Relaxed structures: FePt

Films of FePt with (101) faces were cut to different thicknesses. Each has the bulk's composition, and bare surfaces. The in-plane lattice was held at the bulk's, and all atoms relaxed.

The (101) surface of FePt (P4/mmm), 13.1 Å film, spin-polarized, relaxed in PBEsol (VASP):
12
Lattice="4.5873 0 0 0 2.6836 0 0 0 23.9081" pbc="T T F"
Pt 0.816 1.342 6.541
Fe 3.057 0 6.554
Fe 1.441 0 8.687
Pt 3.735 1.342 8.686
Fe 4.494 0 10.853
Pt 2.194 1.342 10.871
Pt 0.609 1.342 13.037
Fe 2.896 0 13.055
Fe 1.362 0 15.221
Pt 3.655 1.342 15.222
Fe 4.333 0 17.354
Pt 1.987 1.342 17.368

The (101) surface of FePt (P4/mmm), 17.5 Å film, spin-polarized, relaxed in PBEsol (VASP):
16
Lattice="4.5873 0 0 0 2.6836 0 0 0 28.2714" pbc="T T F"
Pt 0.811 1.342 6.538
Fe 3.052 0 6.564
Fe 1.456 0 8.678
Pt 3.75 1.342 8.692
Fe 4.497 0 10.866
Pt 2.199 1.342 10.869
Pt 0.618 1.342 13.043
Fe 2.908 0 13.057
Fe 1.351 0 15.214
Pt 3.641 1.342 15.229
Fe 4.349 0 17.406
Pt 2.06 1.342 17.402
Fe 2.803 0 19.593
Pt 0.509 1.342 19.58
Fe 1.207 0 21.708
Pt 3.448 1.342 21.733
